Computed properties of Ge2Sn2S3Te (Pmmm)

This crystal was modelled from Pb2Sn2S3Te (Pmmm; itself made from PbSnSeTe by substitution) by replacing Pb by Ge.

Structure relaxed by PBE in the program GPAW. Relaxed separately: the machine-learned potential PET-OMat-S.

Computing times, on virtual CPUs of a shared server
Method | k-points | One run
PBE (GPAW) | 9×7×5 | 3.2 min on 2 CPUs
PET-OMat-S | n/a | under 1 s on 1 CPU
One run is the wall time to compute the 8-atom cell from scratch, at fixed geometry with those k-points, plus any analysis of its bands, orbitals and charges, which differs between methods.

A machine-learned potential finds that this structure, once disturbed, distorts and gains at least 55 meV per atom. The formation energy's elemental references include the S8 molecule.

data_Ge2Sn2S3Te
_symmetry_space_group_name_H-M 'Pmmm'
_symmetry_Int_Tables_number 47
_cell_length_a 4.068
_cell_length_b 5.896
_cell_length_c 8.13
_cell_angle_alpha 90
_cell_angle_beta 90
_cell_angle_gamma 90
loop_
_atom_site_label
_atom_site_fract_x
_atom_site_fract_y
_atom_site_fract_z
S1 0 0.5 0.2513
S2 0.5 0 0.5
Sn1 0.5 0.5 0
Sn2 0.5 0.5 0.5
Te1 0.5 0 0
Ge1 0 0 0.2703

Ge has 4 S at 2.76 to 2.95 and 2 Te at 2.99 Å.

Formation energy (eV/atom): PBE gives −0.216, PET-OMat-S gives −0.221
Volume per atom (Å³): PBE gives 24.38, PET-OMat-S gives 24.50

It has no band gap in PBE.

At 0 K, PET-OMat-S finds it unstable, with imaginary vibration at the zone centre (down to 163i cm⁻¹).